Relaxed structures: Mg2CdHgTe4

Biaxial strain was applied to Mg2CdHgTe4 in the (001) plane. Positive strain is tensile. The atoms and the rest of the lattice relaxed, so that the only stress is the imposed one.

Mg2CdHgTe4 (I-4), relaxed in HSE06 (VASP):
{"group": "I-4", "cell": {"a": 6.501, "c": 13.057}, "sites": [["Cd", "2c", 0, 0.5, 0.25], ["Hg", "2a", 0, 0, 0], ["Mg", "2b", 0, 0, 0.5], ["Mg", "2d", 0, 0.5, 0.75], ["Te", "8g", 0.2433, 0.7503, 0.6252]]}

Mg2CdHgTe4 (I-4), -3% biaxial strain in the (001) plane, relaxed in HSE06 (VASP):
{"group": "I-4", "cell": {"a": 6.306, "c": 13.551}, "sites": [["Cd", "2c", 0, 0.5, 0.25], ["Hg", "2a", 0, 0, 0], ["Mg", "2b", 0, 0, 0.5], ["Mg", "2d", 0, 0.5, 0.75], ["Te", "8g", 0.2424, 0.7505, 0.6251]]}

Mg2CdHgTe4 (I-4), -3% biaxial strain in the (001) plane, relaxed in PBEsol (VASP):
{"group": "I-4", "cell": {"a": 6.268, "c": 13.498}, "sites": [["Cd", "2c", 0, 0.5, 0.25], ["Hg", "2a", 0, 0, 0], ["Mg", "2b", 0, 0, 0.5], ["Mg", "2d", 0, 0.5, 0.75], ["Te", "8g", 0.2445, 0.751, 0.6254]]}

Mg2CdHgTe4 (I-4), -3% biaxial strain in the (001) plane, relaxed in r2SCAN (VASP):
{"group": "I-4", "cell": {"a": 6.308, "c": 13.564}, "sites": [["Cd", "2c", 0, 0.5, 0.25], ["Hg", "2a", 0, 0, 0], ["Mg", "2b", 0, 0, 0.5], ["Mg", "2d", 0, 0.5, 0.75], ["Te", "8g", 0.2417, 0.751, 0.6254]]}

Mg2CdHgTe4 (I-4), -1.5% biaxial strain in the (001) plane, relaxed in HSE06 (VASP):
{"group": "I-4", "cell": {"a": 6.403, "c": 13.308}, "sites": [["Cd", "2c", 0, 0.5, 0.25], ["Hg", "2a", 0, 0, 0], ["Mg", "2b", 0, 0, 0.5], ["Mg", "2d", 0, 0.5, 0.75], ["Te", "8g", 0.2428, 0.7504, 0.6252]]}

Mg2CdHgTe4 (I-4), -1.5% biaxial strain in the (001) plane, relaxed in PBEsol (VASP):
{"group": "I-4", "cell": {"a": 6.365, "c": 13.245}, "sites": [["Cd", "2c", 0, 0.5, 0.25], ["Hg", "2a", 0, 0, 0], ["Mg", "2b", 0, 0, 0.5], ["Mg", "2d", 0, 0.5, 0.75], ["Te", "8g", 0.245, 0.7509, 0.6254]]}

Mg2CdHgTe4 (I-4), -1.5% biaxial strain in the (001) plane, relaxed in r2SCAN (VASP):
{"group": "I-4", "cell": {"a": 6.406, "c": 13.317}, "sites": [["Cd", "2c", 0, 0.5, 0.25], ["Hg", "2a", 0, 0, 0], ["Mg", "2b", 0, 0, 0.5], ["Mg", "2d", 0, 0.5, 0.75], ["Te", "8g", 0.2422, 0.751, 0.6254]]}

Mg2CdHgTe4 (I-4), +1.5% biaxial strain in the (001) plane, relaxed in HSE06 (VASP):
{"group": "I-4", "cell": {"a": 6.598, "c": 12.8}, "sites": [["Cd", "2c", 0, 0.5, 0.25], ["Hg", "2a", 0, 0, 0], ["Mg", "2b", 0, 0, 0.5], ["Mg", "2d", 0, 0.5, 0.75], ["Te", "8g", 0.2437, 0.7502, 0.6252]]}

Mg2CdHgTe4 (I-4), +1.5% biaxial strain in the (001) plane, relaxed in PBEsol (VASP):
{"group": "I-4", "cell": {"a": 6.558, "c": 12.714}, "sites": [["Cd", "2c", 0, 0.5, 0.25], ["Hg", "2a", 0, 0, 0], ["Mg", "2b", 0, 0, 0.5], ["Mg", "2d", 0, 0.5, 0.75], ["Te", "8g", 0.2461, 0.7507, 0.6255]]}

Mg2CdHgTe4 (I-4), +1.5% biaxial strain in the (001) plane, relaxed in r2SCAN (VASP):
{"group": "I-4", "cell": {"a": 6.601, "c": 12.797}, "sites": [["Cd", "2c", 0, 0.5, 0.25], ["Hg", "2a", 0, 0, 0], ["Mg", "2b", 0, 0, 0.5], ["Mg", "2d", 0, 0.5, 0.75], ["Te", "8g", 0.2431, 0.7508, 0.6255]]}

Mg2CdHgTe4 (I-4), +3% biaxial strain in the (001) plane, relaxed in HSE06 (VASP):
{"group": "I-4", "cell": {"a": 6.696, "c": 12.536}, "sites": [["Cd", "2c", 0, 0.5, 0.25], ["Hg", "2a", 0, 0, 0], ["Mg", "2b", 0, 0, 0.5], ["Mg", "2d", 0, 0.5, 0.75], ["Te", "8g", 0.2441, 0.7502, 0.6253]]}

Mg2CdHgTe4 (I-4), +3% biaxial strain in the (001) plane, relaxed in PBEsol (VASP):
{"group": "I-4", "cell": {"a": 6.655, "c": 12.435}, "sites": [["Cd", "2c", 0, 0.5, 0.25], ["Hg", "2a", 0, 0, 0], ["Mg", "2b", 0, 0, 0.5], ["Mg", "2d", 0, 0.5, 0.75], ["Te", "8g", 0.2465, 0.7507, 0.6255]]}

Mg2CdHgTe4 (I-4), +3% biaxial strain in the (001) plane, relaxed in r2SCAN (VASP):
{"group": "I-4", "cell": {"a": 6.698, "c": 12.523}, "sites": [["Cd", "2c", 0, 0.5, 0.25], ["Hg", "2a", 0, 0, 0], ["Mg", "2b", 0, 0, 0.5], ["Mg", "2d", 0, 0.5, 0.75], ["Te", "8g", 0.2434, 0.7508, 0.6256]]}

Mg2CdHgTe4 (I-4), +3% biaxial strain in the (001) plane, other dimensions held, relaxed in HSE06 (VASP):
{"group": "I-4", "cell": {"a": 6.696, "c": 13.058}, "sites": [["Cd", "2c", 0, 0.5, 0.25], ["Hg", "2a", 0, 0, 0], ["Mg", "2b", 0, 0, 0.5], ["Mg", "2d", 0, 0.5, 0.75], ["Te", "8g", 0.2445, 0.7502, 0.6252]]}

Mg2CdHgTe4 (I-4), +3% biaxial strain in the (001) plane, other dimensions held, relaxed in PBEsol (VASP):
{"group": "I-4", "cell": {"a": 6.655, "c": 12.984}, "sites": [["Cd", "2c", 0, 0.5, 0.25], ["Hg", "2a", 0, 0, 0], ["Mg", "2b", 0, 0, 0.5], ["Mg", "2d", 0, 0.5, 0.75], ["Te", "8g", 0.2471, 0.7507, 0.6254]]}

Mg2CdHgTe4 (I-4), +3% biaxial strain in the (001) plane, other dimensions held, relaxed in r2SCAN (VASP):
{"group": "I-4", "cell": {"a": 6.698, "c": 13.062}, "sites": [["Cd", "2c", 0, 0.5, 0.25], ["Hg", "2a", 0, 0, 0], ["Mg", "2b", 0, 0, 0.5], ["Mg", "2d", 0, 0.5, 0.75], ["Te", "8g", 0.2438, 0.7509, 0.6255]]}
